Relaxed structures: Fe4STe3

Biaxial strain was applied to Fe4STe3 in the (100) plane. Positive strain is tensile. Indices refer to the conventional cell of the ordered crystal (Pmm2). The atoms and the rest of the lattice relaxed, so that the only stress is the imposed one.

Fe4STe3 (Pmm2), spin-polarized, relaxed in PBEsol (GPAW):
{"group": "Pmm2", "cell": {"a": 3.581, "b": 7.23, "c": 6.202}, "sites": [["Fe", "1c", 0.5, 0, 0.9925], ["Fe", "1d", 0.5, 0.5, 0.9899], ["Fe", "2g", 0, 0.2547, 0.9892], ["S", "1a", 0, 0, 0.7957], ["Te", "1b", 0, 0.5, 0.6963], ["Te", "2h", 0.5, 0.2442, 0.2736]]}

Fe4STe3 (Pmm2), -1% biaxial strain in the (100) plane, spin-polarized, relaxed in PBEsol (GPAW):
{"group": "Pmm2", "cell": {"a": 3.599, "b": 7.158, "c": 6.139}, "sites": [["Fe", "1c", 0.5, 0, 0.9889], ["Fe", "1d", 0.5, 0.5, 0.9897], ["Fe", "2g", 0, 0.2546, 0.9907], ["S", "1a", 0, 0, 0.792], ["Te", "1b", 0, 0.5, 0.6942], ["Te", "2h", 0.5, 0.2432, 0.2769]]}

Fe4STe3 (Pmm2), +1% biaxial strain in the (100) plane, spin-polarized, relaxed in PBEsol (GPAW) (doubtful):
{"group": "Pmm2", "cell": {"a": 3.568, "b": 7.302, "c": 6.263}, "sites": [["Fe", "1c", 0.5, 0, 0.9958], ["Fe", "1d", 0.5, 0.5, 0.9901], ["Fe", "2g", 0, 0.2546, 0.9878], ["S", "1a", 0, 0, 0.7989], ["Te", "1b", 0, 0.5, 0.6989], ["Te", "2h", 0.5, 0.2456, 0.2703]]}

Fe4STe3 (Pmm2), +2% biaxial strain in the (100) plane, spin-polarized, relaxed in PBEsol (GPAW) (doubtful):
{"group": "Pmm2", "cell": {"a": 3.552, "b": 7.375, "c": 6.325}, "sites": [["Fe", "1c", 0.5, 0, 0.0002], ["Fe", "1d", 0.5, 0.5, 0.9894], ["Fe", "2g", 0, 0.2549, 0.9865], ["S", "1a", 0, 0, 0.802], ["Te", "1b", 0, 0.5, 0.7007], ["Te", "2h", 0.5, 0.2475, 0.2673]]}

Fe4STe3 (Pmm2), +2% biaxial strain in the (100) plane, other dimensions held, spin-polarized, relaxed in PBEsol (GPAW) (doubtful):
{"group": "Pmm2", "cell": {"a": 3.581, "b": 7.375, "c": 6.325}, "sites": [["Fe", "1c", 0.5, 0, 0.9999], ["Fe", "1d", 0.5, 0.5, 0.9882], ["Fe", "2g", 0, 0.255, 0.9872], ["S", "1a", 0, 0, 0.8034], ["Te", "1b", 0, 0.5, 0.7017], ["Te", "2h", 0.5, 0.2481, 0.2661]]}
